Relaxed structures: Sc4RhPt2Zn

Films of Sc4RhPt2Zn with (10-10) faces were cut to different thicknesses. Each has the bulk's composition, and bare surfaces. Indices refer to the conventional cell of the ordered crystal (R-3m). On the cubic axes of the simpler crystal in which Zn and Rh aren't told apart, (10-10) is of the type {211}. The in-plane lattice was held at the bulk's, and all atoms relaxed.

Sc4RhPt2Zn (R-3m), relaxed in PBEsol:
{"group": "R-3m", "cell": {"a": 4.589, "c": 22.57}, "sites": [["Pt", "6c", 0, 0, 0.25], ["Rh", "3a", 0, 0, 0], ["Sc", "6c", 0, 0, 0.1228], ["Sc", "6c", 0, 0, 0.3731], ["Zn", "3b", 0, 0, 0.5]]}

The (10-10) surface of Sc4RhPt2Zn (R-3m), 4.0 Å film, relaxed in r2SCAN:
24
Lattice="4.624 0 0 0 22.746 0 0 0 15.6497" pbc="T T F"
Zn 2.312 19.374 6.051
Sc 2.312 15.194 6.311
Sc 2.312 22.2 6.298
Sc 2.312 4.906 6.397
Pt 2.312 2.224 6.82
Rh 2.312 7.63 6.922
Sc 0 18.002 7.048
Sc 2.312 10.287 7.075
Pt 0 20.758 7.066
Zn 0 3.791 7.825
Sc 0 6.749 7.763
Pt 2.312 13.039 7.787
Rh 0 15.164 7.825
Sc 0 0.833 7.886
Pt 2.312 17.289 7.862
Pt 0 9.57 8.584
Sc 0 12.326 8.602
Sc 2.312 20.041 8.575
Rh 2.312 22.698 8.728
Pt 2.312 5.358 8.83
Sc 2.312 2.676 9.253
Sc 2.312 15.134 9.339
Sc 2.312 8.128 9.352
Zn 2.312 10.954 9.599

The (10-10) surface of Sc4RhPt2Zn (R-3m), 4.0 Å film, relaxed in PBEsol:
24
Lattice="4.5891 0 0 0 22.5698 0 0 0 15.6497" pbc="T T F"
Sc 2.295 15.492 6.348
Zn 2.295 19.027 6.338
Sc 2.295 4.829 6.384
Sc 2.295 21.902 6.439
Sc 2.295 10.216 6.783
Pt 2.295 2.156 6.863
Rh 2.295 7.601 6.87
Pt 2.295 13.005 7.308
Sc 0 17.836 7.445
Pt 0 20.613 7.44
Sc 0 6.67 7.725
Zn 0 3.762 7.825
Rh 0 15.047 7.825
Sc 0 0.853 7.925
Pt 0 9.48 8.21
Sc 0 12.257 8.205
Pt 2.295 17.088 8.342
Pt 2.295 5.367 8.786
Rh 2.295 22.492 8.78
Sc 2.295 19.877 8.866
Sc 2.295 8.191 9.211
Sc 2.295 2.694 9.266
Zn 2.295 11.066 9.312
Sc 2.295 14.601 9.302

The (10-10) surface of Sc4RhPt2Zn (R-3m), 5.3 Å film, relaxed in r2SCAN:
32
Lattice="4.624 0 0 0 22.746 0 0 0 16.9746" pbc="T T F"
Sc 2.312 4.884 6.412
Zn 2.312 18.974 6.526
Sc 2.312 10.28 6.6
Sc 2.312 15.874 6.618
Sc 2.312 21.855 6.61
Pt 2.312 2.027 6.771
Rh 2.312 7.544 6.785
Pt 2.312 13.106 6.841
Sc 0 1.047 7.713
Zn 0 3.912 7.657
Sc 0 6.873 7.671
Sc 0 12.363 7.746
Sc 0 17.985 7.799
Rh 0 15.319 7.947
Pt 0 20.891 7.917
Pt 0 9.655 7.967
Pt 2.312 5.509 9.007
Rh 2.312 22.591 9.028
Pt 2.312 17.019 9.058
Sc 2.312 2.801 9.228
Sc 2.312 19.925 9.176
Sc 2.312 8.291 9.303
Zn 2.312 11.252 9.318
Sc 2.312 14.117 9.261
Pt 0 2.058 10.134
Rh 0 7.62 10.19
Pt 0 13.137 10.204
Sc 0 4.884 10.374
Sc 0 16.055 10.365
Zn 0 18.936 10.449
Sc 0 22.036 10.356
Sc 0 10.28 10.562

The (10-10) surface of Sc4RhPt2Zn (R-3m), 5.3 Å film, relaxed in PBEsol:
32
Lattice="4.5891 0 0 0 22.5698 0 0 0 16.9746" pbc="T T F"
Sc 2.295 4.857 6.439
Sc 2.295 10.206 6.587
Sc 2.295 15.746 6.623
Zn 2.295 18.839 6.551
Sc 2.295 21.702 6.614
Pt 2.295 2.035 6.788
Rh 2.295 7.517 6.814
Pt 2.295 13.009 6.852
Sc 0 1.037 7.717
Zn 0 3.868 7.685
Sc 0 6.797 7.685
Sc 0 12.255 7.744
Sc 0 17.841 7.804
Pt 0 20.737 7.927
Pt 0 9.555 7.952
Rh 0 15.188 7.958
Pt 2.295 5.492 9.022
Pt 2.295 16.88 9.048
Rh 2.295 22.429 9.017
Sc 2.295 2.792 9.231
Sc 2.295 19.775 9.171
Sc 2.295 8.25 9.289
Zn 2.295 11.178 9.29
Sc 2.295 14.009 9.257
Pt 0 2.037 10.122
Rh 0 7.53 10.161
Pt 0 13.011 10.186
Sc 0 4.841 10.387
Sc 0 15.915 10.36
Zn 0 18.777 10.424
Sc 0 21.87 10.351
Sc 0 10.19 10.536

The (10-10) surface of Sc4RhPt2Zn (R-3m), 6.6 Å film, relaxed in r2SCAN:
40
Lattice="4.624 0 0 0 22.746 0 0 0 18.2995" pbc="T T F"
Zn 2.312 18.931 6.393
Sc 2.312 4.867 6.46
Sc 2.312 10.275 6.509
Sc 2.312 15.908 6.547
Sc 2.312 21.888 6.603
Pt 2.312 2.003 6.806
Rh 2.312 7.453 6.796
Pt 2.312 13.086 6.785
Zn 0 3.9 7.686
Sc 0 6.778 7.737
Sc 0 12.396 7.734
Sc 0 1.008 7.826
Sc 0 17.975 7.806
Pt 0 9.654 7.946
Rh 0 15.358 7.893
Pt 0 20.952 7.87
Rh 2.312 0 9.15
Sc 2.312 8.483 9.137
Zn 2.312 11.373 9.15
Pt 2.312 17.147 9.124
Sc 2.312 19.913 9.085
Sc 2.312 2.833 9.215
Pt 2.312 5.599 9.176
Sc 2.312 14.263 9.162
Pt 0 1.794 10.429
Rh 0 7.388 10.406
Pt 0 13.092 10.354
Sc 0 4.771 10.494
Sc 0 21.738 10.474
Sc 0 10.35 10.566
Sc 0 15.968 10.562
Zn 0 18.846 10.613
Pt 2.312 9.66 11.514
Rh 2.312 15.293 11.504
Pt 2.312 20.743 11.494
Sc 2.312 0.858 11.696
Sc 2.312 6.838 11.752
Sc 2.312 12.471 11.79
Sc 2.312 17.879 11.84
Zn 2.312 3.815 11.907

The (10-10) surface of Sc4RhPt2Zn (R-3m), 6.6 Å film, relaxed in PBEsol:
40
Lattice="4.5891 0 0 0 22.5698 0 0 0 18.2995" pbc="T T F"
Zn 2.295 18.795 6.415
Sc 2.295 4.843 6.48
Sc 2.295 10.196 6.518
Sc 2.295 15.778 6.56
Sc 2.295 21.738 6.613
Pt 2.295 2.009 6.831
Rh 2.295 7.422 6.815
Pt 2.295 12.989 6.795
Zn 0 3.862 7.699
Sc 0 6.725 7.75
Sc 0 12.294 7.743
Sc 0 1.003 7.837
Sc 0 17.831 7.812
Pt 0 9.567 7.948
Rh 0 15.23 7.907
Pt 0 20.794 7.875
Rh 2.295 0 9.15
Sc 2.295 8.425 9.142
Zn 2.295 11.285 9.15
Pt 2.295 16.998 9.128
Sc 2.295 19.753 9.071
Sc 2.295 2.816 9.228
Pt 2.295 5.572 9.171
Sc 2.295 14.145 9.157
Pt 0 1.776 10.425
Rh 0 7.34 10.392
Pt 0 13.003 10.351
Sc 0 4.739 10.487
Sc 0 15.845 10.55
Sc 0 21.567 10.462
Sc 0 10.276 10.556
Zn 0 18.708 10.6
Pt 2.295 9.58 11.504
Rh 2.295 15.147 11.484
Pt 2.295 20.561 11.468
Sc 2.295 0.832 11.686
Sc 2.295 6.792 11.739
Sc 2.295 12.374 11.782
Sc 2.295 17.727 11.82
Zn 2.295 3.775 11.884
